Relaxed structures: Y2CS

Superlattices of Y2CS and Y2CSe were built with (0001) interfaces. Each has n planes of S and then n of Se, and n was varied. Indices refer to the conventional cell of the ordered crystal (R3m). Each stands free: its atoms and lattice relaxed, so the two kinds of layer share one in-plane lattice. The two pure crystals are given unstrained, in the same structure.

Y2CS (R3m), relaxed in HSE06 (VASP):
{"group": "R3m", "cell": {"a": 3.666, "c": 19.538}, "sites": [["C", "3a", 0, 0, 0.4034], ["S", "3a", 0, 0, 0.2345], ["Y", "3a", 0, 0, 0.0003], ["Y", "3a", 0, 0, 0.8048]]}

Y2CS (R3m), relaxed in PBEsol (VASP):
{"group": "R3m", "cell": {"a": 3.64, "c": 19.37}, "sites": [["C", "3a", 0, 0, 0.4034], ["S", "3a", 0, 0, 0.2346], ["Y", "3a", 0, 0, 0.8053], ["Y", "3a", 0, 0, 0.9997]]}

Y4C2SeS (R3m), 1 + 1 superlattice, relaxed in PBEsol (VASP):
{"group": "R3m", "cell": {"a": 3.668, "c": 39.304}, "sites": [["C", "3a", 0, 0, 0.2003], ["C", "3a", 0, 0, 0.7031], ["S", "3a", 0, 0, 0.1173], ["Se", "3a", 0, 0, 0.6175], ["Y", "3a", 0, 0, 0.002], ["Y", "3a", 0, 0, 0.4034], ["Y", "3a", 0, 0, 0.499], ["Y", "3a", 0, 0, 0.9004]]}

Y4C2SeS (R3m), 1 + 1 superlattice, relaxed in r2SCAN (VASP):
{"group": "R3m", "cell": {"a": 3.709, "c": 39.744}, "sites": [["C", "3a", 0, 0, 0.2004], ["C", "3a", 0, 0, 0.7031], ["S", "3a", 0, 0, 0.1172], ["Se", "3a", 0, 0, 0.6174], ["Y", "3a", 0, 0, 0.0021], ["Y", "3a", 0, 0, 0.4032], ["Y", "3a", 0, 0, 0.4992], ["Y", "3a", 0, 0, 0.9004]]}

Y4C2SeS (R3m), 2 + 2 superlattice, relaxed in HSE06 (VASP):
{"group": "R3m", "cell": {"a": 3.693, "c": 79.263}, "sites": [["C", "3a", 0, 0, 0.1009], ["C", "3a", 0, 0, 0.3522], ["C", "3a", 0, 0, 0.6009], ["C", "3a", 0, 0, 0.8495], ["S", "3a", 0, 0, 0.0593], ["S", "3a", 0, 0, 0.8079], ["Se", "3a", 0, 0, 0.3094], ["Se", "3a", 0, 0, 0.558], ["Y", "3a", 0, 0, 0.0018], ["Y", "3a", 0, 0, 0.1995], ["Y", "3a", 0, 0, 0.2504], ["Y", "3a", 0, 0, 0.4509], ["Y", "3a", 0, 0, 0.4989], ["Y", "3a", 0, 0, 0.7022], ["Y", "3a", 0, 0, 0.7503], ["Y", "3a", 0, 0, 0.9508]]}

Y4C2SeS (R3m), 2 + 2 superlattice, relaxed in PBEsol (VASP):
{"group": "R3m", "cell": {"a": 3.668, "c": 78.609}, "sites": [["C", "3a", 0, 0, 0.1506], ["C", "3a", 0, 0, 0.3992], ["C", "3a", 0, 0, 0.6477], ["C", "3a", 0, 0, 0.8991], ["S", "3a", 0, 0, 0.1921], ["S", "3a", 0, 0, 0.9406], ["Se", "3a", 0, 0, 0.442], ["Se", "3a", 0, 0, 0.6905], ["Y", "3a", 0, 0, 0.0491], ["Y", "3a", 0, 0, 0.2498], ["Y", "3a", 0, 0, 0.2976], ["Y", "3a", 0, 0, 0.5012], ["Y", "3a", 0, 0, 0.549], ["Y", "3a", 0, 0, 0.7497], ["Y", "3a", 0, 0, 0.8005], ["Y", "3a", 0, 0, 0.9983]]}

Y4C2SeS (R3m), 2 + 2 superlattice, relaxed in r2SCAN (VASP):
{"group": "R3m", "cell": {"a": 3.709, "c": 79.489}, "sites": [["C", "3a", 0, 0, 0.1505], ["C", "3a", 0, 0, 0.3991], ["C", "3a", 0, 0, 0.6478], ["C", "3a", 0, 0, 0.8991], ["S", "3a", 0, 0, 0.1921], ["S", "3a", 0, 0, 0.9407], ["Se", "3a", 0, 0, 0.442], ["Se", "3a", 0, 0, 0.6906], ["Y", "3a", 0, 0, 0.0491], ["Y", "3a", 0, 0, 0.2497], ["Y", "3a", 0, 0, 0.2977], ["Y", "3a", 0, 0, 0.5011], ["Y", "3a", 0, 0, 0.5491], ["Y", "3a", 0, 0, 0.7497], ["Y", "3a", 0, 0, 0.8005], ["Y", "3a", 0, 0, 0.9983]]}

Y2CSe (R3m), relaxed in PBEsol (VASP):
{"group": "R3m", "cell": {"a": 3.694, "c": 19.935}, "sites": [["C", "3a", 0, 0, 0.4034], ["Se", "3a", 0, 0, 0.2349], ["Y", "3a", 0, 0, 0.0022], ["Y", "3a", 0, 0, 0.8025]]}

Y2CSe (R3m), relaxed in r2SCAN (VASP):
{"group": "R3m", "cell": {"a": 3.737, "c": 20.144}, "sites": [["C", "3a", 0, 0, 0.4035], ["Se", "3a", 0, 0, 0.2347], ["Y", "3a", 0, 0, 0.0024], ["Y", "3a", 0, 0, 0.8024]]}
